Relaxed structures: SrMgPdSi2

In SrMgPdSi2, a fraction x of the Pd atoms was replaced by Pt. Every composition used one cell of 10 atoms with 2 of these sites, and the atoms and the lattice relaxed.

SrMgPdSi2 (F222), relaxed in r2SCAN (our DFT code):
{"group": "F222", "cell": {"a": 6.035, "b": 6.039, "c": 10.85}, "sites": [["Mg", "4c", 0.25, 0.25, 0.25], ["Pd", "4d", 0.25, 0.25, 0.75], ["Si", "8g", 0, 0, 0.3905], ["Sr", "4a", 0, 0, 0]]}

SrMgPdSi2 (F222), relaxed in PBEsol (our DFT code):
{"group": "F222", "cell": {"a": 5.969, "b": 5.973, "c": 10.807}, "sites": [["Mg", "4c", 0.25, 0.25, 0.25], ["Pd", "4d", 0.25, 0.25, 0.75], ["Si", "8g", 0, 0, 0.3905], ["Sr", "4a", 0, 0, 0]]}

SrMgPdSi2 (F222), relaxed in WC (Quantum ESPRESSO):
{"group": "F222", "cell": {"a": 5.981, "b": 5.989, "c": 10.824}, "sites": [["Mg", "4c", 0.25, 0.25, 0.25], ["Pd", "4d", 0.25, 0.25, 0.75], ["Si", "8g", 0, 0, 0.3905], ["Sr", "4a", 0, 0, 0]]}

SrMgPdSi2 (F222), relaxed in TM (VASP):
{"group": "F222", "cell": {"a": 5.974, "b": 5.976, "c": 10.809}, "sites": [["Mg", "4c", 0.25, 0.25, 0.25], ["Pd", "4d", 0.25, 0.25, 0.75], ["Si", "8g", 0, 0, 0.3908], ["Sr", "4a", 0, 0, 0]]}

SrMgPdSi2 (F222), relaxed in HSE06 (our DFT code):
{"group": "F222", "cell": {"a": 6.026, "b": 6.031, "c": 10.86}, "sites": [["Mg", "4c", 0.25, 0.25, 0.25], ["Pd", "4d", 0.25, 0.25, 0.75], ["Si", "8g", 0, 0, 0.3914], ["Sr", "4a", 0, 0, 0]]}

Sr2Mg2PdPtSi4 (C222), relaxed in PBEsol (our DFT code):
{"group": "C222", "cell": {"a": 5.956, "b": 10.775, "c": 5.952}, "sites": [["Mg", "2a", 0, 0, 0], ["Mg", "2c", 0, 0.5, 0.5], ["Pd", "2d", 0, 0, 0.5], ["Pt", "2b", 0, 0.5, 0], ["Si", "8l", 0.2468, 0.3604, 0.2448], ["Sr", "4k", 0.25, 0.25, 0.7468]]}

Sr2Mg2PdPtSi4 (C222), relaxed in WC (Quantum ESPRESSO):
{"group": "C222", "cell": {"a": 5.972, "b": 10.792, "c": 5.963}, "sites": [["Mg", "2a", 0, 0, 0], ["Mg", "2c", 0, 0.5, 0.5], ["Pd", "2d", 0, 0, 0.5], ["Pt", "2b", 0, 0.5, 0], ["Si", "8l", 0.2468, 0.3604, 0.2447], ["Sr", "4k", 0.25, 0.25, 0.7467]]}

Sr2Mg2PdPtSi4 (C222), relaxed in TM (VASP):
{"group": "C222", "cell": {"a": 5.957, "b": 10.774, "c": 5.954}, "sites": [["Mg", "2a", 0, 0, 0], ["Mg", "2c", 0, 0.5, 0.5], ["Pd", "2d", 0, 0, 0.5], ["Pt", "2b", 0, 0.5, 0], ["Si", "8l", 0.2466, 0.3602, 0.2444], ["Sr", "4k", 0.25, 0.25, 0.7466]]}

Sr2Mg2PdPtSi4 (C222), relaxed in HSE06 (our DFT code):
{"group": "C222", "cell": {"a": 6.013, "b": 10.808, "c": 6.006}, "sites": [["Mg", "2a", 0, 0, 0], ["Mg", "2c", 0, 0.5, 0.5], ["Pd", "2d", 0, 0, 0.5], ["Pt", "2b", 0, 0.5, 0], ["Si", "8l", 0.245, 0.3598, 0.2417], ["Sr", "4k", 0.25, 0.25, 0.7447]]}

SrMgPtSi2 (F222), relaxed in r2SCAN (our DFT code):
{"group": "F222", "cell": {"a": 5.986, "b": 5.991, "c": 10.784}, "sites": [["Mg", "4c", 0.25, 0.25, 0.25], ["Pt", "4d", 0.25, 0.25, 0.75], ["Si", "8g", 0, 0, 0.3883], ["Sr", "4a", 0, 0, 0]]}

SrMgPtSi2 (F222), relaxed in PBEsol (our DFT code):
{"group": "F222", "cell": {"a": 5.931, "b": 5.935, "c": 10.751}, "sites": [["Mg", "4c", 0.25, 0.25, 0.25], ["Pt", "4d", 0.25, 0.25, 0.75], ["Si", "8g", 0, 0, 0.3887], ["Sr", "4a", 0, 0, 0]]}

SrMgPtSi2 (F222), relaxed in TM (VASP):
{"group": "F222", "cell": {"a": 5.929, "b": 5.931, "c": 10.748}, "sites": [["Mg", "4c", 0.25, 0.25, 0.25], ["Pt", "4d", 0.25, 0.25, 0.75], ["Si", "8g", 0, 0, 0.3889], ["Sr", "4a", 0, 0, 0]]}

SrMgPtSi2 (F222), relaxed in HSE06 (our DFT code):
{"group": "F222", "cell": {"a": 5.975, "b": 5.979, "c": 10.778}, "sites": [["Mg", "4c", 0.25, 0.25, 0.25], ["Pt", "4d", 0.25, 0.25, 0.75], ["Si", "8g", 0, 0, 0.389], ["Sr", "4a", 0, 0, 0]]}
